Relaxed structures: GaAlNAs

Films of GaAlNAs with (11-20) faces were cut to different thicknesses. Each has the bulk's composition, and bare surfaces. Indices refer to the conventional cell of the ordered crystal (P3m1). The in-plane lattice was held at the bulk's, and all atoms relaxed.

The (11-20) surface of GaAlNAs (P3m1), 5.4 Å film, relaxed in PBEsol (VASP):
12
Lattice="5.9878 0 0 0 6.1772 0 0 0 16.5667" pbc="T T F"
As 0.756 2.872 6.014
Al 5.683 4.918 6.659
N 3.883 5.044 6.8
Ga 2.947 3.419 6.897
As 0.849 0.108 8.283
Ga 3.339 0.061 8.283
N 3.793 2.117 8.283
Al 5.718 2.269 8.283
Ga 2.947 3.419 9.67
N 3.883 5.044 9.767
Al 5.683 4.918 9.907
As 0.756 2.872 10.553
